Relaxed structures: In5Ga3P4As4

In In5Ga3P4As4, one P atom in 12 (site 3 of 4) was replaced by Si or Sb. All runs used one cell of 48 atoms, in which the atoms and the lattice relaxed.

In5Ga3P4As4 (R3m), relaxed in r2SCAN+D3(BJ):
{"group": "R3m", "cell": {"a": 4.109, "c": 80.851}, "sites": [["As", "3a", 0, 0, 0.2809], ["As", "3a", 0, 0, 0.5301], ["As", "3a", 0, 0, 0.7814], ["As", "3a", 0, 0, 0.903], ["Ga", "3a", 0, 0, 0.1243], ["Ga", "3a", 0, 0, 0.7512], ["Ga", "3a", 0, 0, 0.8729], ["In", "3a", 0, 0, 0.0021], ["In", "3a", 0, 0, 0.2486], ["In", "3a", 0, 0, 0.3778], ["In", "3a", 0, 0, 0.4975], ["In", "3a", 0, 0, 0.6265], ["P", "3a", 0, 0, 0.0335], ["P", "3a", 0, 0, 0.1533], ["P", "3a", 0, 0, 0.4093], ["P", "3a", 0, 0, 0.6579]]}

In5Ga3P4As4 (R3m), relaxed in HISS:
{"group": "R3m", "cell": {"a": 4.102, "c": 80.678}, "sites": [["As", "3a", 0, 0, 0.0968], ["As", "3a", 0, 0, 0.2186], ["As", "3a", 0, 0, 0.4699], ["As", "3a", 0, 0, 0.7191], ["Ga", "3a", 0, 0, 0.127], ["Ga", "3a", 0, 0, 0.2489], ["Ga", "3a", 0, 0, 0.8757], ["In", "3a", 0, 0, 0.3735], ["In", "3a", 0, 0, 0.5025], ["In", "3a", 0, 0, 0.6224], ["In", "3a", 0, 0, 0.7514], ["In", "3a", 0, 0, 0.998], ["P", "3a", 0, 0, 0.3422], ["P", "3a", 0, 0, 0.5909], ["P", "3a", 0, 0, 0.8466], ["P", "3a", 0, 0, 0.9666]]}

In5Ga3P4As4 (R3m), relaxed in HSE06:
{"group": "R3m", "cell": {"a": 4.131, "c": 81.228}, "sites": [["As", "3a", 0, 0, 0.0968], ["As", "3a", 0, 0, 0.2186], ["As", "3a", 0, 0, 0.4699], ["As", "3a", 0, 0, 0.719], ["Ga", "3a", 0, 0, 0.127], ["Ga", "3a", 0, 0, 0.249], ["Ga", "3a", 0, 0, 0.8757], ["In", "3a", 0, 0, 0.3735], ["In", "3a", 0, 0, 0.5025], ["In", "3a", 0, 0, 0.6224], ["In", "3a", 0, 0, 0.7513], ["In", "3a", 0, 0, 0.998], ["P", "3a", 0, 0, 0.3421], ["P", "3a", 0, 0, 0.5909], ["P", "3a", 0, 0, 0.8466], ["P", "3a", 0, 0, 0.9666]]}

Si substituting for P (site 3 of 4) in In5Ga3P4As4 (R3m), 1 in 12, relaxed in r2SCAN:
48
Lattice="-6.1914 -3.5746 -0.0015 6.1932 -3.5777 0.0008 2.0688 1.1944 27.1591" pbc="T T T"
In -2.063 -3.575 0.179
In 2.065 -3.577 0.18
In -0.001 0 0.174
P -2.063 -3.575 2.724
P 2.065 -3.577 2.725
P 0 0 2.718
In 0.001 -4.771 3.613
In -2.062 -1.191 3.613
In 2.061 -1.192 3.613
P 0 -4.775 6.169
P -2.059 -1.189 6.17
P 2.058 -1.19 6.17
Ga -4.12 -2.379 6.87
Ga 0 -2.395 6.87
Ga 4.119 -2.38 6.871
As -4.124 -2.381 9.321
As 0 -2.39 9.32
As 4.124 -2.382 9.321
Ga -2.064 -3.576 10.123
Ga 2.064 -3.577 10.124
Ga -0.003 -0.001 10.106
P -2.06 -3.572 12.492
P 2.07 -3.575 12.493
Si 0.005 0.003 12.472
In 0.002 -4.775 13.373
In -2.056 -1.187 13.374
In 2.059 -1.189 13.374
As 0.007 -4.749 16.039
As -2.071 -1.196 16.039
As 2.084 -1.198 16.04
Ga -4.131 -2.385 16.805
Ga 0.006 -2.372 16.808
Ga 4.142 -2.387 16.808
As -4.127 -2.383 19.267
As 0.006 -2.375 19.269
As 4.14 -2.385 19.27
In -2.059 -3.573 20.26
In 2.07 -3.574 20.261
In 0.005 0.003 20.279
As -2.058 -3.572 22.888
As 2.071 -3.574 22.889
As 0.007 0.004 22.902
In 0.005 -4.762 23.904
In -2.061 -1.19 23.904
In 2.072 -1.192 23.905
P 0.006 -4.764 26.446
P -2.058 -1.188 26.446
P 2.071 -1.191 26.446

Si substituting for P (site 3 of 4) in In5Ga3P4As4 (R3m), 1 in 12, relaxed in PBEsol (doubtful: it relaxed to a cell whose proportions differ from the given one's by over 8%):
48
Lattice="-6.1704 -3.5625 -0.0015 6.1717 -3.5647 0.0008 2.0618 1.1904 27.0497" pbc="T T T"
In -2.056 -3.563 0.185
In 2.058 -3.564 0.186
In -0.001 0 0.179
P -2.056 -3.563 2.718
P 2.058 -3.564 2.719
P 0 0 2.711
In 0.001 -4.755 3.601
In -2.054 -1.186 3.601
In 2.054 -1.187 3.601
P 0.001 -4.759 6.146
P -2.051 -1.184 6.147
P 2.051 -1.185 6.146
Ga -4.105 -2.37 6.834
Ga 0 -2.387 6.834
Ga 4.105 -2.371 6.835
As -4.11 -2.373 9.282
As 0.001 -2.38 9.281
As 4.111 -2.374 9.282
Ga -2.056 -3.563 10.08
Ga 2.058 -3.564 10.08
Ga -0.002 -0.001 10.058
P -2.053 -3.561 12.443
P 2.062 -3.562 12.443
Si 0.004 0.003 12.424
In 0.002 -4.755 13.309
In -2.051 -1.184 13.309
In 2.055 -1.185 13.309
As 0.006 -4.732 15.965
As -2.066 -1.193 15.965
As 2.077 -1.194 15.966
Ga -4.119 -2.378 16.727
Ga 0.005 -2.363 16.729
Ga 4.128 -2.379 16.73
As -4.115 -2.376 19.187
As 0.005 -2.366 19.189
As 4.125 -2.377 19.19
In -2.052 -3.561 20.182
In 2.062 -3.562 20.183
In 0.004 0.003 20.205
As -2.052 -3.56 22.8
As 2.063 -3.562 22.801
As 0.006 0.004 22.817
In 0.005 -4.744 23.819
In -2.055 -1.186 23.819
In 2.065 -1.189 23.82
P 0.005 -4.747 26.348
P -2.051 -1.184 26.348
P 2.063 -1.187 26.349

Si substituting for P (site 3 of 4) in In5Ga3P4As4 (R3m), 1 in 12, relaxed in r2SCAN+D3(BJ):
48
Lattice="-6.1603 -3.5567 -0.0018 6.1624 -3.5603 0.0009 2.0592 1.1889 27.0417" pbc="T T T"
In -2.053 -3.558 0.181
In 2.055 -3.559 0.182
In -0.001 0 0.175
P -2.053 -3.558 2.714
P 2.055 -3.559 2.715
P 0 0 2.707
In 0.001 -4.748 3.601
In -2.052 -1.185 3.602
In 2.051 -1.186 3.602
P 0.001 -4.752 6.146
P -2.049 -1.183 6.147
P 2.047 -1.184 6.147
Ga -4.1 -2.367 6.84
Ga 0 -2.384 6.84
Ga 4.098 -2.369 6.841
As -4.103 -2.369 9.28
As 0 -2.378 9.28
As 4.103 -2.371 9.281
Ga -2.054 -3.558 10.078
Ga 2.054 -3.56 10.079
Ga -0.003 -0.002 10.058
P -2.049 -3.554 12.437
P 2.06 -3.558 12.438
Si 0.006 0.003 12.416
In 0.002 -4.751 13.317
In -2.045 -1.181 13.318
In 2.049 -1.183 13.318
As 0.008 -4.724 15.968
As -2.06 -1.189 15.969
As 2.075 -1.191 15.969
Ga -4.11 -2.373 16.728
Ga 0.007 -2.359 16.731
Ga 4.123 -2.375 16.732
As -4.106 -2.37 19.179
As 0.007 -2.362 19.181
As 4.12 -2.373 19.182
In -2.048 -3.555 20.172
In 2.06 -3.556 20.173
In 0.006 0.003 20.192
As -2.047 -3.554 22.786
As 2.062 -3.556 22.787
As 0.008 0.004 22.801
In 0.006 -4.737 23.802
In -2.05 -1.184 23.802
In 2.063 -1.186 23.803
P 0.007 -4.74 26.332
P -2.047 -1.182 26.332
P 2.061 -1.185 26.333

Si substituting for P (site 3 of 4) in In5Ga3P4As4 (R3m), 1 in 12, relaxed in HSE06:
48
Lattice="-6.1953 -3.5769 0.0001 6.1958 -3.5777 0 2.0647 1.1921 27.1832" pbc="T T T"
In -2.065 -3.577 0.175
In 2.066 -3.578 0.175
In 0 0 0.17
P -2.065 -3.577 2.719
P 2.065 -3.578 2.719
P -0.001 0 2.713
In 0 -4.773 3.602
In -2.064 -1.191 3.603
In 2.062 -1.192 3.602
P 0 -4.777 6.157
P -2.06 -1.189 6.158
P 2.059 -1.19 6.157
Ga -4.122 -2.38 6.863
Ga -0.001 -2.396 6.863
Ga 4.121 -2.38 6.863
As -4.125 -2.382 9.321
As 0 -2.392 9.321
As 4.124 -2.382 9.321
Ga -2.066 -3.577 10.128
Ga 2.065 -3.578 10.128
Ga -0.001 0 10.108
P -2.065 -3.576 12.506
P 2.066 -3.578 12.506
Si 0 0 12.482
In -0.001 -4.774 13.397
In -2.062 -1.19 13.398
In 2.061 -1.191 13.397
As 0.001 -4.754 16.06
As -2.078 -1.2 16.06
As 2.079 -1.2 16.059
Ga -4.138 -2.389 16.834
Ga 0.001 -2.375 16.834
Ga 4.139 -2.39 16.834
As -4.135 -2.387 19.302
As 0.001 -2.379 19.302
As 4.136 -2.388 19.302
In -2.065 -3.577 20.292
In 2.066 -3.577 20.292
In 0.001 0 20.309
As -2.065 -3.577 22.92
As 2.066 -3.578 22.92
As 0.001 0 22.932
In 0 -4.766 23.931
In -2.067 -1.193 23.931
In 2.068 -1.195 23.931
P -0.001 -4.769 26.472
P -2.065 -1.192 26.472
P 2.066 -1.194 26.472

Sb substituting for P (site 3 of 4) in In5Ga3P4As4 (R3m), 1 in 12, relaxed in r2SCAN:
48
Lattice="-6.2228 -3.5927 -0.0002 6.2228 -3.5928 0.0001 2.0748 1.1979 27.196" pbc="T T T"
In -0.001 0 0.148
In -2.074 -3.592 0.155
In 2.075 -3.593 0.155
P -2.074 -3.592 2.708
P 2.075 -3.593 2.708
P 0 0 2.698
In 0 -4.794 3.578
In -2.071 -1.196 3.579
In 2.071 -1.196 3.578
P 0 -4.801 6.143
P -2.065 -1.192 6.143
P 2.065 -1.192 6.143
Ga -4.132 -2.385 6.832
Ga 0 -2.415 6.832
Ga 4.132 -2.385 6.832
As -4.132 -2.385 9.291
As 0 -2.414 9.291
As 4.132 -2.385 9.291
Ga 0 0 9.952
Ga -2.074 -3.593 10.109
Ga 2.075 -3.593 10.109
P -2.074 -3.593 12.49
P 2.075 -3.593 12.49
Sb 0 0 12.539
In 0 -4.616 13.483
In -2.225 -1.285 13.483
In 2.226 -1.285 13.483
As 0 -4.767 16.124
As -2.094 -1.209 16.124
As 2.094 -1.209 16.124
Ga -4.152 -2.397 16.892
Ga 0 -2.39 16.893
Ga 4.153 -2.397 16.893
As -4.158 -2.401 19.339
As 0 -2.383 19.339
As 4.159 -2.401 19.339
In -2.074 -3.592 20.307
In 2.075 -3.593 20.307
In 0.001 0 20.342
As -2.074 -3.592 22.935
As 2.075 -3.593 22.935
As 0.001 0.001 22.96
In 0 -4.784 23.928
In -2.078 -1.2 23.928
In 2.08 -1.201 23.928
P -0.001 -4.788 26.476
P -2.074 -1.197 26.476
P 2.076 -1.199 26.476

Sb substituting for P (site 3 of 4) in In5Ga3P4As4 (R3m), 1 in 12, relaxed in PBEsol (doubtful: it relaxed to a cell whose proportions differ from the given one's by over 8%):
48
Lattice="-6.2013 -3.5803 -0.0003 6.2014 -3.5805 0.0001 2.068 1.194 27.118" pbc="T T T"
In -2.067 -3.58 0.166
In 2.068 -3.581 0.166
In -0.001 -0.001 0.157
P -2.067 -3.58 2.706
P 2.068 -3.581 2.706
P -0.001 0 2.694
In 0 -4.778 3.571
In -2.063 -1.191 3.572
In 2.063 -1.191 3.571
P 0 -4.785 6.123
P -2.057 -1.188 6.124
P 2.058 -1.188 6.124
Ga -4.117 -2.377 6.799
Ga 0 -2.406 6.8
Ga 4.118 -2.377 6.8
As -4.116 -2.377 9.257
As 0.001 -2.407 9.257
As 4.117 -2.377 9.258
Ga 0 0 9.91
Ga -2.067 -3.58 10.072
Ga 2.068 -3.58 10.072
P -2.067 -3.58 12.45
P 2.068 -3.58 12.45
Sb 0.001 0 12.496
In 0.001 -4.597 13.439
In -2.219 -1.281 13.439
In 2.22 -1.281 13.439
As 0.001 -4.751 16.071
As -2.086 -1.204 16.071
As 2.087 -1.204 16.071
Ga -4.139 -2.39 16.832
Ga 0.001 -2.38 16.832
Ga 4.141 -2.39 16.832
As -4.145 -2.393 19.281
As 0.001 -2.373 19.281
As 4.147 -2.393 19.281
In -2.067 -3.58 20.254
In 2.068 -3.58 20.254
In 0.001 0 20.295
As -2.067 -3.58 22.874
As 2.068 -3.581 22.874
As 0.002 0.001 22.903
In 0 -4.766 23.877
In -2.072 -1.196 23.877
In 2.074 -1.198 23.877
P -0.001 -4.771 26.411
P -2.066 -1.193 26.411
P 2.069 -1.196 26.412

Sb substituting for P (site 3 of 4) in In5Ga3P4As4 (R3m), 1 in 12, relaxed in r2SCAN+D3(BJ):
48
Lattice="-6.1918 -3.5748 -0.0002 6.1918 -3.5748 0.0001 2.0644 1.1919 27.0762" pbc="T T T"
In -0.001 0 0.149
In -2.064 -3.574 0.158
In 2.065 -3.575 0.158
P -2.064 -3.574 2.699
P 2.064 -3.575 2.699
P 0 0 2.688
In 0 -4.77 3.566
In -2.06 -1.19 3.567
In 2.06 -1.19 3.566
P 0 -4.777 6.119
P -2.055 -1.186 6.12
P 2.055 -1.186 6.119
Ga -4.111 -2.374 6.801
Ga 0 -2.402 6.801
Ga 4.111 -2.374 6.801
As -4.111 -2.373 9.249
As 0 -2.403 9.25
As 4.111 -2.373 9.25
Ga 0 0 9.906
Ga -2.064 -3.575 10.061
Ga 2.064 -3.575 10.061
P -2.064 -3.575 12.431
P 2.064 -3.575 12.431
Sb 0 0 12.483
In 0 -4.591 13.424
In -2.216 -1.279 13.424
In 2.216 -1.279 13.424
As 0 -4.744 16.052
As -2.083 -1.203 16.052
As 2.084 -1.203 16.052
Ga -4.133 -2.386 16.814
Ga 0 -2.377 16.814
Ga 4.133 -2.386 16.814
As -4.139 -2.389 19.25
As 0 -2.37 19.25
As 4.139 -2.389 19.25
In -2.064 -3.575 20.216
In 2.064 -3.575 20.216
In 0 0 20.254
As -2.064 -3.574 22.831
As 2.064 -3.575 22.831
As 0.001 0.001 22.859
In -0.001 -4.759 23.825
In -2.068 -1.194 23.825
In 2.07 -1.196 23.825
P -0.001 -4.764 26.361
P -2.063 -1.191 26.361
P 2.066 -1.194 26.361

Sb substituting for P (site 3 of 4) in In5Ga3P4As4 (R3m), 1 in 12, relaxed in HISS:
48
Lattice="-6.1821 -3.5692 -0.0001 6.1822 -3.5694 0.0001 2.061 1.1899 27.0201" pbc="T T T"
In -2.061 -3.569 0.15
In 2.061 -3.57 0.15
In -0.001 0 0.143
P -2.061 -3.569 2.685
P 2.061 -3.569 2.685
P 0 0 2.676
In 0 -4.762 3.545
In -2.058 -1.188 3.546
In 2.058 -1.188 3.545
P 0 -4.769 6.09
P -2.052 -1.185 6.091
P 2.053 -1.185 6.09
Ga -4.105 -2.37 6.782
Ga 0 -2.398 6.782
Ga 4.105 -2.37 6.782
As -4.104 -2.369 9.23
As 0 -2.399 9.23
As 4.104 -2.37 9.23
Ga 0 0 9.887
Ga -2.061 -3.569 10.046
Ga 2.061 -3.569 10.046
P -2.061 -3.569 12.42
P 2.061 -3.569 12.42
Sb 0 0 12.46
In 0 -4.589 13.397
In -2.208 -1.275 13.397
In 2.208 -1.275 13.397
As 0 -4.736 16.019
As -2.08 -1.201 16.02
As 2.08 -1.201 16.02
Ga -4.126 -2.382 16.787
Ga 0 -2.374 16.787
Ga 4.127 -2.382 16.787
As -4.131 -2.385 19.225
As 0 -2.368 19.225
As 4.131 -2.385 19.225
In -2.061 -3.569 20.183
In 2.061 -3.569 20.183
In 0 0 20.214
As -2.061 -3.569 22.793
As 2.061 -3.57 22.793
As 0.001 0 22.815
In 0 -4.753 23.775
In -2.064 -1.192 23.775
In 2.065 -1.193 23.775
P -0.001 -4.757 26.305
P -2.06 -1.19 26.305
P 2.062 -1.191 26.305

Sb substituting for P (site 3 of 4) in In5Ga3P4As4 (R3m), 1 in 12, relaxed in HSE06:
48
Lattice="-6.226 -3.5946 -0.0001 6.226 -3.5947 0 2.0755 1.1983 27.2041" pbc="T T T"
In -0.001 0 0.145
In -2.075 -3.594 0.151
In 2.076 -3.595 0.151
P -2.075 -3.594 2.704
P 2.076 -3.595 2.704
P 0 0 2.695
In 0 -4.796 3.568
In -2.072 -1.196 3.569
In 2.072 -1.196 3.568
P 0 -4.803 6.131
P -2.066 -1.193 6.131
P 2.067 -1.193 6.131
Ga -4.134 -2.387 6.825
Ga 0 -2.416 6.825
Ga 4.134 -2.387 6.825
As -4.133 -2.386 9.292
As 0 -2.416 9.292
As 4.134 -2.386 9.292
Ga 0 0 9.954
Ga -2.075 -3.595 10.114
Ga 2.075 -3.595 10.114
P -2.075 -3.595 12.503
P 2.075 -3.595 12.503
Sb 0 0 12.545
In 0 -4.621 13.487
In -2.224 -1.284 13.487
In 2.224 -1.284 13.487
As 0 -4.771 16.128
As -2.094 -1.209 16.128
As 2.095 -1.209 16.128
Ga -4.155 -2.399 16.901
Ga 0 -2.392 16.901
Ga 4.155 -2.399 16.901
As -4.16 -2.402 19.356
As 0 -2.385 19.356
As 4.161 -2.402 19.356
In -2.075 -3.594 20.321
In 2.076 -3.595 20.321
In 0 0 20.353
As -2.076 -3.594 22.95
As 2.076 -3.595 22.95
As 0.001 0 22.973
In -0.001 -4.787 23.939
In -2.079 -1.2 23.939
In 2.08 -1.202 23.939
P -0.001 -4.791 26.487
P -2.075 -1.198 26.487
P 2.077 -1.2 26.487
